Relaxed structures: WMoS3Se

In WMoS3Se, one Mo atom in 4 (site 1 of 2) was replaced by V, Fe or Bi. All runs used one cell of 24 atoms, in which the atoms and the lattice relaxed.

WMoS3Se (Imm2), relaxed in r2SCAN+D3(BJ):
{"group": "Imm2", "cell": {"a": 3.201, "b": 25.191, "c": 5.537}, "sites": [["Mo", "2a", 0, 0, 0.334], ["Mo", "2b", 0, 0.5, 0.3335], ["S", "4d", 0, 0.0614, 0.6676], ["S", "4d", 0, 0.3107, 0.3331], ["S", "4d", 0, 0.4388, 0.6667], ["Se", "4d", 0, 0.1817, 0.3325], ["W", "4d", 0, 0.25, 0.6662]]}

WMoS3Se (Imm2), relaxed in rVV10:
{"group": "Imm2", "cell": {"a": 3.249, "b": 25.363, "c": 5.619}, "sites": [["Mo", "2a", 0, 0, 0.3339], ["Mo", "2b", 0, 0.5, 0.3333], ["S", "4d", 0, 0.0619, 0.6675], ["S", "4d", 0, 0.3111, 0.3334], ["S", "4d", 0, 0.4383, 0.6665], ["Se", "4d", 0, 0.1808, 0.3326], ["W", "4d", 0, 0.25, 0.6663]]}

V substituting for Mo (site 1 of 2) in WMoS3Se (Imm2), 1 in 4, relaxed in r2SCAN+D3(BJ):
24
Lattice="3.2088 0 -5.5511 3.2092 0 5.5514 -1.6046 -12.38 -2.7757" pbc="T T T"
S 1.605 -10.851 -4.633
W 1.604 -6.192 -4.621
Se 3.21 -7.906 -3.696
S 3.208 -4.669 -3.695
Mo 3.209 0 -3.706
S 3.209 -1.529 -1.858
S 0.032 -10.879 -1.835
S 3.177 -10.879 -1.835
W 0 -6.189 -1.846
W 3.209 -6.188 -1.845
S 1.605 -7.71 -0.919
S 4.813 -7.711 -0.92
Se 1.603 -4.473 -0.921
Se 4.815 -4.474 -0.921
Mo 1.606 0 -0.93
Mo 4.812 0 -0.93
S 1.605 -10.883 0.882
W 1.604 -6.191 0.93
S 1.637 -1.501 0.941
S 4.782 -1.501 0.941
V 3.209 0 1.844
Se 3.207 -7.907 1.854
S 3.209 -4.67 1.857
S 3.209 -1.497 3.658

V substituting for Mo (site 1 of 2) in WMoS3Se (Imm2), 1 in 4, relaxed in rVV10:
24
Lattice="3.2573 0 -5.6341 3.2577 0 5.6343 -1.6288 -12.4998 -2.8171" pbc="T T T"
S 1.629 -10.949 -4.705
W 1.629 -6.252 -4.688
Mo 3.258 0 -3.765
Se 3.259 -8.002 -3.749
S 3.257 -4.706 -3.748
S 0.032 -10.976 -1.865
S 3.226 -10.977 -1.865
W 0 -6.25 -1.871
W 3.257 -6.248 -1.871
S 3.258 -1.55 -1.888
S 1.629 -7.792 -0.93
S 4.886 -7.793 -0.931
Se 1.627 -4.497 -0.933
Se 4.888 -4.498 -0.932
Mo 1.63 0 -0.945
Mo 4.885 0 -0.945
S 1.629 -10.981 0.894
W 1.629 -6.25 0.946
S 1.661 -1.523 0.952
S 4.855 -1.523 0.953
Se 3.256 -8.003 1.884
S 3.258 -4.708 1.887
V 3.258 0 1.87
S 3.258 -1.519 3.711

Fe substituting for Mo (site 1 of 2) in WMoS3Se (Imm2), 1 in 4, spin-polarized, relaxed in r2SCAN+D3(BJ):
24
Lattice="3.2073 0 -5.5459 3.208 0 5.5463 -1.604 -12.4939 -2.7732" pbc="T T T"
S 1.604 -10.952 -4.631
W 1.603 -6.249 -4.613
Se 3.209 -7.965 -3.69
S 3.207 -4.722 -3.688
Mo 3.208 0 -3.699
S 3.208 -1.541 -1.858
S 0.028 -10.992 -1.836
S 3.177 -10.995 -1.836
W 0 -6.247 -1.841
W 3.207 -6.245 -1.84
S 1.604 -7.77 -0.915
S 4.811 -7.771 -0.915
Se 1.602 -4.528 -0.918
Se 4.813 -4.529 -0.917
Mo 1.612 0 -0.931
Mo 4.804 0 -0.934
S 1.605 -11.001 0.876
W 1.604 -6.247 0.933
S 1.632 -1.502 0.937
S 4.781 -1.499 0.937
Fe 3.209 0 1.838
Se 3.206 -7.965 1.856
S 3.208 -4.724 1.858
S 3.209 -1.493 3.65

Fe substituting for Mo (site 1 of 2) in WMoS3Se (Imm2), 1 in 4, spin-polarized, relaxed in rVV10:
24
Lattice="3.2519 0 -5.6219 3.2519 0 5.622 -1.626 -12.5912 -2.811" pbc="T T T"
S 1.626 -11.023 -4.701
W 1.626 -6.297 -4.671
Mo 3.252 0 -3.755
Se 3.253 -8.051 -3.735
S 3.251 -4.746 -3.734
S 0.039 -11.076 -1.862
S 3.213 -11.075 -1.862
W 0 -6.296 -1.861
W 3.252 -6.295 -1.86
S 3.252 -1.568 -1.89
Mo 1.634 0 -0.953
Mo 4.87 0 -0.952
S 1.626 -7.844 -0.922
S 4.877 -7.845 -0.923
Se 1.624 -4.539 -0.925
Se 4.879 -4.54 -0.924
S 1.626 -11.08 0.876
S 1.665 -1.515 0.949
S 4.839 -1.516 0.949
W 1.626 -6.295 0.95
Se 3.25 -8.052 1.886
S 3.252 -4.747 1.889
Fe 3.252 0 1.858
S 3.252 -1.511 3.687

Bi substituting for Mo (site 1 of 2) in WMoS3Se (Imm2), 1 in 4, spin-polarized, relaxed in r2SCAN+D3(BJ):
24
Lattice="3.3097 0 -5.7205 3.3101 0 5.7208 -1.655 -12.4154 -2.8604" pbc="T T T"
W 1.656 -6.206 -4.783
S 1.657 -10.937 -4.748
Se 3.309 -7.89 -3.834
S 3.311 -4.721 -3.826
Mo 3.306 0 -3.844
S -0.156 -10.825 -1.975
S 3.461 -10.827 -1.971
W 0.001 -6.207 -1.922
W 3.311 -6.21 -1.922
S 3.312 -1.479 -1.888
S 1.655 -7.697 -0.966
S 4.966 -7.695 -0.965
Se 1.658 -4.527 -0.972
Se 4.964 -4.525 -0.973
Mo 1.611 0 -0.915
Mo 5.016 0 -0.907
W 1.656 -6.209 0.939
S 1.499 -1.591 0.885
S 5.116 -1.589 0.89
S 1.656 -10.834 1.134
Se 3.313 -7.889 1.888
S 3.31 -4.718 1.894
Bi 3.302 0 1.909
S 3.311 -1.582 3.994

Bi substituting for Mo (site 1 of 2) in WMoS3Se (Imm2), 1 in 4, spin-polarized, relaxed in rVV10:
24
Lattice="3.3622 0 -5.8119 3.3626 0 5.8121 -1.6813 -12.4919 -2.9061" pbc="T T T"
W 1.681 -6.242 -4.862
S 1.683 -10.994 -4.825
Se 3.359 -7.962 -3.899
S 3.363 -4.739 -3.888
Mo 3.361 0 -3.912
S -0.164 -10.873 -2.008
S 3.525 -10.873 -2.006
W 3.362 -6.25 -1.956
W -0.001 -6.245 -1.955
S 3.364 -1.498 -1.919
S 1.68 -7.757 -0.984
S 5.044 -7.753 -0.982
Se 1.684 -4.532 -0.991
Se 5.04 -4.53 -0.993
Mo 1.637 0 -0.923
Mo 5.092 0 -0.918
S 1.517 -1.619 0.898
S 5.207 -1.619 0.9
W 1.681 -6.247 0.951
S 1.682 -10.882 1.169
Se 3.365 -7.96 1.915
S 3.361 -4.735 1.922
Bi 3.36 0 1.946
S 3.364 -1.61 4.075
